PbAl2HfO6 (R32)

PbAl2HfO6 was derived from BaAl2HfO6 (R32; itself made from LaAlO3 by substitution) by replacing Ba by Pb.

How was it computed?
The geometry is from PBE (GPAW, 800 eV cutoff) under symmetry constraints. Single-point runs followed with the hybrid HSE06 (VASP). Values from the machine-learned potential MACE-MPA-0+D3(BJ) follow a separate relaxation.

Computing times, on virtual CPUs of a shared server
Method | k-points | One run
PBE (GPAW) | 6×6×6 | 5.4 min on 4 CPUs
r2SCAN (VASP) | 6×6×6 | not given
HSE06 (VASP) | 3×3×3 | not given
MACE-MPA-0+D3(BJ) | n/a | under 1 s on 1 CPU
One run is the wall time to compute the 10-atom cell from scratch, at fixed geometry with those k-points, plus any analysis of its bands, orbitals and charges, which differs between methods.

A machine-learned potential finds that this structure, once disturbed, distorts and gains at least 85 meV per atom. The HSE06 k-mesh misses a band edge, which was reached by a step of 0.10 eV along the PBE bands. Spin-orbit coupling is left out of the properties listed below, though the crystal holds Pb.

Where are the atoms?
data_PbAl2HfO6
_symmetry_space_group_name_H-M 'R32'
_symmetry_Int_Tables_number 155
_cell_length_a 5.35
_cell_length_b 5.35
_cell_length_c 13.05
_cell_angle_alpha 90
_cell_angle_beta 90
_cell_angle_gamma 120
loop_
_atom_site_label
_atom_site_fract_x
_atom_site_fract_y
_atom_site_fract_z
O1 0 0.3859 0
O2 0 0.5495 0.5
Al1 0 0 0.2469
Pb1 0 0 0.5
Hf1 0 0 0

Hf has 3 O at 2.06 Å; Al has 6 O at 1.88 to 2.01 Å; Pb has 3 O at 2.41 Å.

What does the calculation predict?
Band gap (eV): PBE gives 2.34, HSE06 gives 3.53
Formation energy (eV/atom): PBE gives −2.474, MACE-MPA-0+D3(BJ) gives −2.781
Volume per atom (Å³): PBE gives 10.78, MACE-MPA-0+D3(BJ) gives 10.64

In PBE the gap is indirect; the valence edge is mainly O p and Pb s; the conduction edge is mainly Hf d.

What is known of its stability?
At 0 K, MACE-MPA-0+D3(BJ) finds it unstable, with imaginary vibration at the zone centre (down to 224i cm⁻¹).